Relaxed structures: Mo2N

In Mo2N, every Mo atom was replaced by Ti, V, Ru or W. Each began in the structure of Mo2N, and the atoms and the lattice relaxed within its symmetry.

Mo2N (R-3m), relaxed in r2SCAN (VASP):
{"group": "R-3m", "cell": {"a": 2.884, "c": 14.995}, "sites": [["Mo", "6c", 0, 0, 0.2428], ["N", "3a", 0, 0, 0]]}

Ti2N (R-3m), relaxed in r2SCAN (VASP):
{"group": "R-3m", "cell": {"a": 3.013, "c": 14.32}, "sites": [["N", "3a", 0, 0, 0], ["Ti", "6c", 0, 0, 0.2543]]}

V2N (R-3m), unstable to distortion according to a learned potential, relaxed in r2SCAN (VASP):
{"group": "R-3m", "cell": {"a": 2.838, "c": 13.581}, "sites": [["N", "3a", 0, 0, 0], ["V", "6c", 0, 0, 0.2499]]}

V2N (R-3m), unstable to distortion according to a learned potential, relaxed in PBE (VASP):
{"group": "R-3m", "cell": {"a": 2.859, "c": 13.577}, "sites": [["N", "3a", 0, 0, 0], ["V", "6c", 0, 0, 0.2505]]}

Ru2N (R-3m), relaxed in r2SCAN (VASP):
{"group": "R-3m", "cell": {"a": 2.749, "c": 15.171}, "sites": [["N", "3a", 0, 0, 0], ["Ru", "6c", 0, 0, 0.2402]]}

W2N (R-3m), relaxed in r2SCAN (VASP):
{"group": "R-3m", "cell": {"a": 2.881, "c": 15.181}, "sites": [["N", "3a", 0, 0, 0], ["W", "6c", 0, 0, 0.2415]]}

W2N (R-3m), relaxed in PBE (VASP):
{"group": "R-3m", "cell": {"a": 2.9, "c": 15.171}, "sites": [["N", "3a", 0, 0, 0], ["W", "6c", 0, 0, 0.2417]]}

V2N (R-3m), held on the lattice of Mo2N, relaxed in r2SCAN (VASP):
{"group": "R-3m", "cell": {"a": 2.884, "c": 14.995}, "sites": [["N", "3a", 0, 0, 0], ["V", "6c", 0, 0, 0.2535]]}

V2N (R-3m), held on the lattice of Mo2N, relaxed in PBE (VASP):
{"group": "R-3m", "cell": {"a": 2.901, "c": 14.938}, "sites": [["N", "3a", 0, 0, 0], ["V", "6c", 0, 0, 0.2542]]}
